Relaxed structures: Mo4SSe7

Biaxial strain was applied to Mo4SSe7 in the (0001) plane. Positive strain is tensile. The atoms and the rest of the lattice relaxed, so that the only stress is the imposed one.

Mo4SSe7 (P3m1), -0.5% biaxial strain in the (0001) plane, relaxed in PBE+D3(BJ) (GPAW):
{"group": "P3m1", "cell": {"a": 3.242, "c": 25.308}, "sites": [["Mo", "1b", "1/3", "2/3", 0.1265], ["Mo", "1b", "1/3", "2/3", 0.6223], ["Mo", "1c", "2/3", "1/3", 0.3792], ["Mo", "1c", "2/3", "1/3", 0.8744], ["S", "1b", "1/3", "2/3", 0.4394], ["Se", "1b", "1/3", "2/3", 0.3121], ["Se", "1b", "1/3", "2/3", 0.8077], ["Se", "1b", "1/3", "2/3", 0.941], ["Se", "1c", "2/3", "1/3", 0.0598], ["Se", "1c", "2/3", "1/3", 0.1931], ["Se", "1c", "2/3", "1/3", 0.5557], ["Se", "1c", "2/3", "1/3", 0.6889]]}

Mo4SSe7 (P3m1), +0.5% biaxial strain in the (0001) plane, relaxed in PBE+D3(BJ) (GPAW):
{"group": "P3m1", "cell": {"a": 3.275, "c": 25.206}, "sites": [["Mo", "1b", "1/3", "2/3", 0.1265], ["Mo", "1b", "1/3", "2/3", 0.6224], ["Mo", "1c", "2/3", "1/3", 0.3791], ["Mo", "1c", "2/3", "1/3", 0.8744], ["S", "1b", "1/3", "2/3", 0.4391], ["Se", "1b", "1/3", "2/3", 0.3122], ["Se", "1b", "1/3", "2/3", 0.8079], ["Se", "1b", "1/3", "2/3", 0.9408], ["Se", "1c", "2/3", "1/3", 0.06], ["Se", "1c", "2/3", "1/3", 0.1929], ["Se", "1c", "2/3", "1/3", 0.5559], ["Se", "1c", "2/3", "1/3", 0.6888]]}

Mo4SSe7 (P3m1), +1% biaxial strain in the (0001) plane, relaxed in PBE+D3(BJ) (GPAW):
{"group": "P3m1", "cell": {"a": 3.291, "c": 25.158}, "sites": [["Mo", "1b", "1/3", "2/3", 0.1265], ["Mo", "1b", "1/3", "2/3", 0.6224], ["Mo", "1c", "2/3", "1/3", 0.3792], ["Mo", "1c", "2/3", "1/3", 0.8744], ["S", "1b", "1/3", "2/3", 0.439], ["Se", "1b", "1/3", "2/3", 0.3124], ["Se", "1b", "1/3", "2/3", 0.808], ["Se", "1b", "1/3", "2/3", 0.9407], ["Se", "1c", "2/3", "1/3", 0.0601], ["Se", "1c", "2/3", "1/3", 0.1927], ["Se", "1c", "2/3", "1/3", 0.556], ["Se", "1c", "2/3", "1/3", 0.6886]]}

Mo4SSe7 (P3m1), +1% biaxial strain in the (0001) plane, other dimensions held, relaxed in PBE+D3(BJ) (GPAW):
{"group": "P3m1", "cell": {"a": 3.291, "c": 25.263}, "sites": [["Mo", "1b", "1/3", "2/3", 0.1264], ["Mo", "1b", "1/3", "2/3", 0.6224], ["Mo", "1c", "2/3", "1/3", 0.3792], ["Mo", "1c", "2/3", "1/3", 0.8744], ["S", "1b", "1/3", "2/3", 0.4388], ["Se", "1b", "1/3", "2/3", 0.3126], ["Se", "1b", "1/3", "2/3", 0.8083], ["Se", "1b", "1/3", "2/3", 0.9404], ["Se", "1c", "2/3", "1/3", 0.0603], ["Se", "1c", "2/3", "1/3", 0.1925], ["Se", "1c", "2/3", "1/3", 0.5563], ["Se", "1c", "2/3", "1/3", 0.6884]]}
